Relaxed structures: TiW2

Films of TiW2 with (010) faces were cut to different thicknesses. Each has the bulk's composition, and bare surfaces. Indices refer to the conventional cell of the ordered crystal (Cmmm). On the cubic axes of the simpler crystal in which Ti and W aren't told apart, (010) is of the type {110}. The in-plane lattice was held at the bulk's, and all atoms relaxed.

The (010) surface of TiW2 (Cmmm), 6.7 Å film, relaxed in PBE:
6
Lattice="4.5227 0 0 0 3.1724 0 0 0 17.5608" pbc="T T F"
W 0 0 6.609
Ti 2.261 1.586 6.57
W 2.261 0 8.78
W 0 1.586 8.78
W 0 0 10.952
Ti 2.261 1.586 10.991

The (010) surface of TiW2 (Cmmm), 13.5 Å film, relaxed in PBE:
12
Lattice="4.5227 0 0 0 3.1724 0 0 0 24.2943" pbc="T T F"
W 0 0 6.621
Ti 2.261 1.586 6.58
W 2.261 0 8.758
W 0 1.586 8.786
Ti 2.261 1.586 10.972
W 0 0 11.056
W 0 1.586 13.238
Ti 2.261 0 13.322
W 0 0 15.509
W 2.261 1.586 15.537
Ti 2.261 0 17.715
W 0 1.586 17.673

The (010) surface of TiW2 (Cmmm), 20.2 Å film, relaxed in PBE:
18
Lattice="4.5227 0 0 0 3.1724 0 0 0 31.0277" pbc="T T F"
W 0 0 6.625
Ti 2.261 1.586 6.583
W 2.261 0 8.767
W 0 1.586 8.787
Ti 2.261 1.586 10.981
W 0 0 11.06
W 0 1.586 13.236
Ti 2.261 0 13.337
W 0 0 15.514
W 2.261 1.586 15.514
Ti 2.261 0 17.691
W 0 1.586 17.792
W 0 0 19.968
Ti 2.261 1.586 20.047
W 0 1.586 22.241
W 2.261 0 22.26
W 0 0 24.403
Ti 2.261 1.586 24.445
